Computed properties of Na3LiC4N4 (Pm)

Na3LiC4N4 was modelled from LiCN (Pnma) by replacing 75% of the Li by Na in an ordered pattern.

Method
We optimised the atoms and lattice with plane-wave PBEsol in VASP, keeping the symmetry. We then ran the hybrid HSE06 (Quantum ESPRESSO) on the result. For comparison we relaxed it with the machine-learned potential PET-OMat-S+D3(BJ).

Computing times, on virtual CPUs of a shared Intel Xeon server
Method | k-points | One run
PBEsol (VASP) | 3×7×4 | not given
r2SCAN (VASP) | 3×7×4 | not given
v2-sregTM (VASP) | 3×7×4 | not given
HSE06 (Quantum ESPRESSO) | 2×4×2 | 5.1 min on 16 CPUs
DD-r2SCANH (VASP) | 2×4×2 | not given
PET-OMat-S+D3(BJ) | n/a | under 1 s on 1 CPU
One run is the wall time to compute the 12-atom cell from scratch, at fixed geometry with those k-points, plus any analysis of its bands, orbitals and charges, which differs between methods. One run of DD-r2SCANH (VASP) leaves out the run for its permittivity.

The formation energy's elemental references include diamond-cubic C.

Structure
data_Na3LiC4N4
_symmetry_space_group_name_H-M 'Pm'
_symmetry_Int_Tables_number 6
_cell_length_a 7.484
_cell_length_b 4.063
_cell_length_c 9.471
_cell_angle_alpha 90
_cell_angle_beta 91.99
_cell_angle_gamma 90
loop_
_atom_site_label
_atom_site_fract_x
_atom_site_fract_y
_atom_site_fract_z
Na1 0.9362 0 0.1313
Na2 0.0373 0.5 0.8477
Na3 0.4649 0.5 0.369
Li1 0.5482 0 0.6285
C1 0.7247 0 0.3256
C2 0.2937 0.5 0.6929
C3 0.2226 0.5 0.1893
C4 0.7505 0 0.7902
N1 0.6347 0 0.4252
N2 0.417 0.5 0.6186
N3 0.1081 0.5 0.1007
N4 0.8622 0 0.881

Properties
Property | PBEsol | HSE06 | PET-OMat-S+D3(BJ)
Band gap (eV) | 5.66 | 7.33 | n/a
Formation energy (eV/atom) | −0.131 | n/a | −0.242
Volume per atom (Å³) | 23.98 | n/a | 21.27

In PBEsol the gap is direct; the valence edge is mainly C p and N p; the conduction edge is mainly C p and N p. The hybrid DD-r2SCANH in the program VASP disagrees on the band gap, giving 11.07 eV.

Stability
At 0 K, PET-OMat-S+D3(BJ) finds almost no stiffness against one strain. Its PBEsol energy of mixing from LiCN and NaCN in the Pnma structure is +6 meV/atom.